Computed properties of Rb2LiOCl (P4/mmm)

This crystal was modelled from Na2LiOCl (P4/mmm) by replacing Na by Rb.

Method
r2SCAN: meta-GGA DFT (VASP), gave the structure
HSE06: hybrid DFT (VASP), at the r2SCAN geometry
PBEsol: plane-wave DFT (VASP), relaxed for itself

Computing times, on virtual CPUs of a shared Intel Xeon server
Method | k-points | One run
r2SCAN (VASP) | 5×5×7 | not given
PBEsol (VASP) | 5×5×7 | not given
rSCAN (Quantum ESPRESSO) | 5×5×7 | 3.3 min on 2 CPUs
MS0 (VASP) | 5×5×7 | not given
HSE06 (VASP) | 3×3×4 | not given
HSE12s (VASP) | 3×3×4 | not given
One run is the wall time to compute the 5-atom cell from scratch, at fixed geometry with those k-points, plus any analysis of its bands, orbitals and charges, which differs between methods.

The cell's proportions changed by 23% as it relaxed. For the thermal conductivity, force constants were fitted to randomly displaced supercells, with k-meshes of their own, for the phonons' Boltzmann equation with three-phonon, four-phonon and isotope scattering. The crystal is perfect, ordered and at its 0 K volume, and conduction and scattering by electrons are left out. With r2SCAN or PBEsol, half of about 90 measured crystals came within a fifth and nine in ten within a factor of 2, not counting the softest and most anharmonic, for which no value is given. Where no program gave Born charges under r2SCAN, PBEsol's were used, which in eleven tests changed a value by up to 4%. A random alloy can conduct several times less than an ordered one, and tens of times less if its masses differ widely. A learned potential lacks long-range dipole forces, and is typically 10 to 25% from DFT.

Structure
The crystal is tetragonal (P4/mmm). Its primitive cell in fractional coordinates:
a, b, c = 5.709, 5.709, 3.679 Å; α, β, γ = 90°, 90°, 90°
Li 0 0 0
O 0 0 0.5
Rb 0 0.5 0.5
Rb 0.5 0 0.5
Cl 0.5 0.5 0

Stability
At 0 K, PBEsol finds no imaginary vibration at the zone centre.

Properties
Method | Band gap (eV) | Formation energy (eV/atom) | Volume per atom (Å³) | Mean lattice thermal conductivity at 300 K (W/(m K))
r2SCAN | 2.49 | −1.743 | 23.98 | 4.11
HSE06 | 3.32 | n/a | n/a | n/a
PBEsol | 1.93 | −1.581 | 23.46 | 3.81

In r2SCAN the gap is indirect; the valence edge is mainly O p.